Crystal record: GeBiSbTe4 (P21/m)

The starting structure is that of GeBi2Te4 (R-3m), with 1/2 of the Bi replaced by Sb in one ordered arrangement.

Structure relaxed by rev-vdW-DF2 in the program VASP. Also run on that structure: the hybrid HSE06@PBE (GPAW) and GLLB-SC (GPAW).

Computing times, on virtual CPUs of a shared server
Method | k-points | One run
rev-vdW-DF2 (VASP) | 4×6×2 | not given
GLLB-SC (GPAW) | 4×6×2 | 6.4 min on 2 CPUs
HSE06@PBE (GPAW) | 2×3×1 | 93 s on 4 CPUs
One run is the wall time to compute the 14-atom cell from scratch, at fixed geometry with those k-points, plus any analysis of its bands, orbitals and charges, which differs between methods.

The HSE06@PBE k-mesh misses a band edge, which was reached by a step of 0.29 eV along the rev-vdW-DF2 bands. Spin-orbit coupling is left out of the properties listed below, though the crystal holds Bi and Te. In rev-vdW-DF2, the conduction edge lies off the points of symmetry and was only roughly located, which at times puts the electron mass 10% or more off.

Band gap (eV): rev-vdW-DF2 gives 0.37, HSE06@PBE gives 0.67, GLLB-SC gives 0.74
Formation energy (eV/atom): rev-vdW-DF2 gives −0.152
Volume per atom (Å³): rev-vdW-DF2 gives 31.87
Harmonic-mean electron mass (m_e): rev-vdW-DF2 gives 0.116, GLLB-SC gives 0.141
Harmonic-mean hole mass (m_e): rev-vdW-DF2 gives 0.07, GLLB-SC gives 0.09

In rev-vdW-DF2 the gap is nearly direct; the valence edge is mainly Te p.

The crystal is monoclinic (P21/m). Its primitive cell in POSCAR format:
GeBiSbTe4
1.0
7.4963 0 0.0057
0 4.3245 0
-2.4881 0 13.7629
Ge Sb Te Bi
2 2 8 2
Direct
0.7495 0.75 0.9941
0.2505 0.25 0.0059
0.328 0.75 0.7264
0.672 0.25 0.2736
0.8749 0.75 0.3978
0.6118 0.75 0.6023
0.0469 0.75 0.8796
0.461 0.75 0.1231
0.3882 0.25 0.3977
0.1251 0.25 0.6022
0.539 0.25 0.8769
0.9531 0.25 0.1204
0.1728 0.75 0.2688
0.8272 0.25 0.7312

Ge has 6 Te at 2.97 to 3.05 Å; Bi has 6 Te at 3.08 to 3.24 Å; Sb has 6 Te at 2.97 to 3.26 Å.